Relaxed structures: LiCN

In LiCN, every Li atom was replaced by Na or K. Each began in the structure of LiCN, and the atoms and the lattice relaxed within its symmetry.

NaCN (Pnma), relaxed in HSE06 (doubtful: two programs disagree under PBEsol):
{"group": "Pnma", "cell": {"a": 9.807, "b": 4.318, "c": 7.583}, "sites": [["C", "4c", 0.1908, 0.75, 0.7809], ["N", "4c", 0.1056, 0.75, 0.888], ["Na", "4c", 0.1364, 0.25, 0.0427]]}

KCN (Pnma), relaxed in HSE06:
{"group": "Pnma", "cell": {"a": 10.525, "b": 5.021, "c": 9.003}, "sites": [["C", "4c", 0.1908, 0.75, 0.8236], ["K", "4c", 0.1475, 0.25, 0.0633], ["N", "4c", 0.1194, 0.75, 0.9227]]}

KCN (Pnma), relaxed in PBEsol:
{"group": "Pnma", "cell": {"a": 10.551, "b": 4.988, "c": 8.76}, "sites": [["C", "4c", 0.1878, 0.75, 0.8162], ["K", "4c", 0.1483, 0.25, 0.0555], ["N", "4c", 0.1137, 0.75, 0.9165]]}
